Crystal record: InGaAl6N8 (C2/m)

This crystal was modelled from YGaAl6N8 (C2/m; itself made from YSc3N4 by substitution) by replacing Y by In.

Structure relaxed by PBEsol in the program VASP. Also run on that structure: the hybrid HSE06@PBE (GPAW). Relaxed separately: the machine-learned potential MACE-MPA-0 and SCAN (VASP).

Computing times, on virtual CPUs of a shared server
Method | k-points | One run
PBEsol (VASP) | 7×7×3 | not given
SCAN (VASP) | 7×7×3 | not given
HSE06@PBE (GPAW) | 4×4×2 | 3.9 min on 4 CPUs
MACE-MPA-0 | n/a | under 1 s on 1 CPU
One run is the wall time to compute the 16-atom cell from scratch, at fixed geometry with those k-points, plus any analysis of its bands, orbitals and charges, which differs between methods.

data_InGaAl6N8
_symmetry_space_group_name_H-M 'C2/m'
_symmetry_Int_Tables_number 12
_cell_length_a 9.298
_cell_length_b 4.185
_cell_length_c 8.318
_cell_angle_alpha 90
_cell_angle_beta 116.52
_cell_angle_gamma 90
loop_
_atom_site_label
_atom_site_fract_x
_atom_site_fract_y
_atom_site_fract_z
N1 0 0.5 0
N2 0.266 0 0.1333
N3 0.0018 0 0.2635
N4 0.2585 0 0.6291
N5 0 0.5 0.5
Al1 0.7523 0 0.1295
Al2 0.5015 0 0.257
Al3 0.2525 0 0.3792
Ga1 0 0 0.5
In1 0 0 0

Al has 6 N at 1.96 to 2.13 Å; In has 6 N at 2.09 to 2.21 Å; Ga has 6 N at 1.97 to 2.15 Å.

Property | Method and value
Band gap (eV) | PBEsol gives 2.37, HSE06@PBE gives 3.72, SCAN gives 3.05
Formation energy (eV/atom) | PBEsol gives −0.956, MACE-MPA-0 gives −0.819
Volume per atom (Å³) | PBEsol gives 9.05, MACE-MPA-0 gives 9.26, SCAN gives 8.98
Bulk modulus (GPa) | MACE-MPA-0 gives 240
Harmonic-mean electron mass (m_e) | PBEsol gives 0.348

In PBEsol the gap is indirect; the valence edge is mainly N p; the conduction edge is mainly In s, Ga s and Al s.

At 0 K, MACE-MPA-0 finds no imaginary vibration in a supercell of 64 atoms.